Relaxed structures: Sr2PbTiO6

Shear strain was applied to Sr2PbTiO6 between [110] and [001]. The strain is the decrease of the right angle between them, in hundredths of a radian. Indices refer to the conventional cell of the ordered crystal (P4mm). Only the atoms relaxed in the strained cells.

Sr2PbTiO6 (P4mm), +1.5% shear strain between [110] and [001], relaxed in PBE (Quantum ESPRESSO) (doubtful):
{"group": "Cm", "cell": {"a": 5.535, "b": 5.535, "c": 9.842, "beta": 90.86}, "sites": [["O", "2a", 0.4969, 0.5, 0.0135], ["O", "2a", 0.4976, 0.5, 0.5492], ["O", "4b", 0.2494, 0.2504, 0.3135], ["O", "4b", 0.2496, 0.2501, 0.7681], ["Pb", "2a", 0.498, 0.5, 0.2267], ["Sr", "2a", 0.003, 0.5, 0.4792], ["Sr", "2a", 0.0048, 0.5, 0.9295], ["Ti", "2a", 0.0018, 0, 0.7267]]}

Sr2PbTiO6 (P4mm), +3% shear strain between [110] and [001], relaxed in PBE (Quantum ESPRESSO) (doubtful):
{"group": "Cm", "cell": {"a": 5.536, "b": 5.535, "c": 9.843, "beta": 91.72}, "sites": [["O", "2a", 0.0047, 0, 0.4509], ["O", "2a", 0.0058, 0, 0.9864], ["O", "4b", 0.2507, 0.2498, 0.2319], ["O", "4b", 0.2515, 0.2491, 0.6865], ["Pb", "2a", 0.0042, 0, 0.7733], ["Sr", "2a", 0.4904, 0, 0.0705], ["Sr", "2a", 0.4942, 0, 0.5208], ["Ti", "2a", 0.4965, 0.5, 0.2733]]}

Sr2PbTiO6 (P4mm), +4.5% shear strain between [110] and [001], relaxed in PBE (Quantum ESPRESSO) (doubtful):
{"group": "Cm", "cell": {"a": 5.537, "b": 5.535, "c": 9.844, "beta": 92.58}, "sites": [["O", "2a", 0.007, 0, 0.4509], ["O", "2a", 0.0074, 0, 0.9863], ["O", "4b", 0.251, 0.2496, 0.2319], ["O", "4b", 0.2523, 0.2486, 0.6865], ["Pb", "2a", 0.0063, 0, 0.7732], ["Sr", "2a", 0.4861, 0, 0.0705], ["Sr", "2a", 0.4917, 0, 0.5209], ["Ti", "2a", 0.495, 0.5, 0.2733]]}
